Relaxed structures: GeS

The amount of Pb in GeS was varied, by putting it in place of one Ge atom in cells of 48, 32 and 16 atoms. In each cell the atoms and the lattice relaxed.

GeS (P21/m), relaxed in r2SCAN+rVV10:
{"group": "P2_1/m", "cell": {"a": 4.351, "b": 3.64, "c": 5.623, "beta": 111.2}, "sites": [["Ge", "2e", 0.2511, 0.75, 0.2665], ["S", "2e", 0.1442, 0.75, 0.802]]}

Pb substituting for Ge in GeS (P21/m), 4.17% Pb, relaxed in r2SCAN+rVV10:
48
Lattice="0.5687 0 10.5861 -6.2244 7.3279 5.3912 -6.2244 -7.3279 5.3912" pbc="T T T"
S -1.102 0.786 1.014
Ge -2.465 -2.758 3.944
Ge -2.502 0.897 3.952
S -0.889 -0.922 4.253
S -2.861 -2.762 6.38
S -7.327 -2.618 6.406
S -2.873 0.911 6.39
S -7.233 0.959 6.425
S -7.233 4.537 6.425
Ge -1.275 -0.903 6.703
Ge -5.697 -0.881 6.755
Ge -5.635 2.748 6.756
Ge -5.697 6.377 6.755
Pb -5.458 -4.58 7.006
Ge -8.726 -2.729 9.343
Ge -8.69 0.926 9.335
Ge -4.373 0.913 9.266
Ge -4.373 4.583 9.266
Ge -4.342 -2.741 9.359
S -7.158 -4.58 9.642
S -7.113 -0.91 9.644
S -2.785 -0.937 9.58
S -7.085 2.748 9.639
S -2.764 2.748 9.553
S -4.805 -2.725 11.724
S -4.73 0.925 11.715
S -4.73 4.571 11.715
S -9.097 -2.743 11.781
S -9.085 0.93 11.771
Ge -3.148 -0.898 12.034
Ge -3.121 2.748 12
Ge -7.512 -4.58 12.11
Ge -7.499 -0.929 12.095
Ge -7.482 2.748 12.088
Ge -6.264 -6.419 14.593
Ge -6.264 -2.741 14.593
Ge -6.219 0.923 14.572
Ge -6.219 4.572 14.572
S -4.687 -4.58 14.753
Ge -10.566 0.909 14.75
S -4.647 -0.912 14.903
S -4.62 2.748 14.9
S -9.01 -0.895 14.971
S -8.995 2.748 15.037
S -11.03 0.893 17.115
Ge -9.372 -0.934 17.426
Ge -9.493 2.748 17.544
S -10.871 -0.92 20.294

Pb substituting for Ge in GeS (P21/m), 4.17% Pb, relaxed in rVV10:
48
Lattice="0.8056 0 10.959 -5.9687 7.6334 5.4281 -5.9687 -7.6334 5.4281" pbc="T T T"
S -1.093 0.824 1.073
Ge -2.348 -2.868 4.08
Ge -2.4 0.938 4.102
S -0.727 -0.957 4.35
S -7.062 -2.733 6.501
S -6.974 0.989 6.512
S -6.974 4.736 6.512
S -2.67 -2.871 6.556
S -2.706 0.946 6.582
Ge -5.383 -0.919 6.801
Ge -1.051 -0.932 6.838
Ge -5.33 2.863 6.796
Ge -5.383 6.644 6.801
Pb -5.175 -4.771 7.069
Ge -8.368 -2.846 9.53
Ge -8.317 0.959 9.508
Ge -4.09 0.95 9.542
Ge -4.09 4.775 9.542
Ge -4.068 -2.847 9.595
S -6.76 -4.771 9.79
S -6.696 -0.951 9.778
S -2.462 -0.977 9.807
S -6.668 2.863 9.767
S -2.444 2.863 9.793
S -8.675 -2.854 12.01
S -4.471 -2.857 12.02
S -8.639 0.963 11.984
S -4.407 0.959 12.028
S -4.407 4.766 12.028
Ge -7.049 -4.771 12.292
Ge -7.019 -0.976 12.266
Ge -2.776 -0.94 12.3
Ge -6.995 2.863 12.257
Ge -2.759 2.863 12.278
Ge -5.809 -6.673 15.007
Ge -5.809 -2.869 15.007
Ge -10.037 0.939 15.023
Ge -5.785 0.958 14.985
Ge -5.785 4.767 14.985
S -4.193 -4.771 15.16
S -8.431 -0.932 15.235
S -4.16 -0.95 15.273
S -8.418 2.863 15.264
S -4.147 2.863 15.266
S -10.44 0.949 17.449
Ge -8.744 -0.968 17.728
Ge -8.84 2.863 17.791
S -10.129 -0.958 20.702

Pb substituting for Ge in GeS (P21/m), 12.5% Pb, relaxed in r2SCAN+rVV10:
16
Lattice="-2.4504 3.7246 -5.3556 2.4504 3.7246 5.3556 6.1221 0 -5.444" pbc="T T T"
S 2.804 2.793 -6.492
S 5.041 0.864 -4.409
S 0.885 4.669 -4.37
S 5.041 4.723 -4.409
Ge 2.54 6.518 -4.102
Ge 6.624 6.518 -4.086
Ge 2.435 2.793 -4.022
Ge 3.634 0.899 -1.427
Ge 3.634 4.688 -1.427
Ge -0.573 0.98 -1.3
Ge -0.573 4.606 -1.3
S 0.992 2.793 -1.196
S 5.192 2.793 -1.195
S 1.007 6.518 -1.07
S 3.336 4.642 0.986
Pb 0.836 2.793 1.711

Pb substituting for Ge in GeS (P21/m), 12.5% Pb, relaxed in rVV10:
16
Lattice="-2.5028 3.8824 -5.5615 2.5028 3.8824 5.5615 5.9017 0 -5.4925" pbc="T T T"
Ge 1.002 4.817 -6.895
Ge 5.257 1.037 -6.814
Ge 5.257 4.787 -6.814
S 2.685 2.912 -6.658
S 4.831 0.886 -4.409
S 0.756 4.844 -4.444
S 4.831 4.937 -4.409
Ge 2.364 2.912 -4.153
Ge 2.463 6.794 -4.221
Ge 6.489 6.794 -4.164
Ge 3.504 4.889 -1.333
S 0.975 2.912 -1.212
S 5.096 2.912 -1.141
S 0.982 6.794 -1.143
S 3.259 4.862 1.118
Pb 0.86 2.912 1.698
